Crystal record: HfRhCuSn (F-43m)

This crystal was built from HfRhNiSn (F-43m) by replacing Ni by Cu.

We optimised the atoms and lattice with plane-wave PBEsol in our DFT code, keeping the symmetry. For comparison we relaxed it with the machine-learned potential SevenNet-0.

Computing times, on virtual CPUs of a shared AMD EPYC server
Method | k-points | One run
PBEsol (our DFT code) | 10×10×10 | 26 s on 1 CPU
r2SCAN (our DFT code) | 10×10×10 | 20 s on 1 CPU
r2SCAN-L (VASP) | 10×10×10 | not given
HSE06 (our DFT code) | 8×8×8 | 38 s on 4 CPUs
HISS (our DFT code) | 8×8×8 | 36 s on 4 CPUs
SevenNet-0 | n/a | under 1 s on 1 CPU
One run is the wall time to compute the 4-atom cell from scratch, at fixed geometry with those k-points, plus any analysis of its bands, orbitals and charges, which differs between methods.

The plasma energy is the unscreened one, from the bands' slopes on the Fermi surface, which was sampled on a fine grid of its own, and not on the k-mesh. It is not the plasmon's energy, which is shifted by transitions between bands. Among metals that have been measured, Drude fits to optical data mostly come within 10% of such values for simple and noble metals. They are up to about 40% lower for transition metals and their compounds, and lower still for strongly correlated ones. Spin-orbit coupling can matter with Hf: in tests on metals with 5d elements, it lowered the plasma energy by 5% typically and 17% at most. The product ρλ of resistivity and mean free path follows from the Fermi surface alone, which was sampled on a fine grid of its own, and not on the k-mesh. It assumes one mean free path λ for all electrons, and gives neither ρ nor λ by itself. The smaller it is, the less resistivity a thin film's or wire's surfaces add. As a guide to real films it is rough: among metals that have been measured, fits to resistivity against thickness match it for some, and are larger for most, at times tenfold. Spin-orbit coupling can matter with Hf: in tests on W and Pt, it raised ρλ by 10 to 25%.

{"space_group": "F-43m (No. 216)", "abc_angstrom": [6.38, 6.38, 6.38], "angles": [90, 90, 90], "sites": [["Cu", "4c", 0.25, 0.25, 0.25], ["Rh", "4d", 0.25, 0.25, 0.75], ["Sn", "4b", 0, 0, 0.5], ["Hf", "4a", 0, 0, 0]]}

Formation energy (eV/atom): PBEsol gives −0.526, SevenNet-0 gives −0.499
Volume per atom (Å³): PBEsol gives 16.23, SevenNet-0 gives 17.11
Drude plasma energy (mean over directions), in eV: PBEsol gives 1.70
Resistivity times mean free path, ρλ (mean over directions), in 10⁻¹⁶ Ω m²: PBEsol gives 42.2

It has no band gap in PBEsol, and the states at the Fermi level are mainly Hf d and Rh d. In VASP, PBEsol gives a Drude plasma energy (mean over directions) of 1.59 eV and a resistivity times mean free path, ρλ (mean over directions) of 45.7 × 10⁻¹⁶ Ω m². The hybrid HSE06 in our DFT code disagrees on the formation energy, giving −0.667 eV/atom.

At 0 K, PBEsol finds an imaginary vibration in a supercell of 256 atoms, which may only come from too few k-points, though LDA in the program VASP finds no imaginary vibration at the zone centre.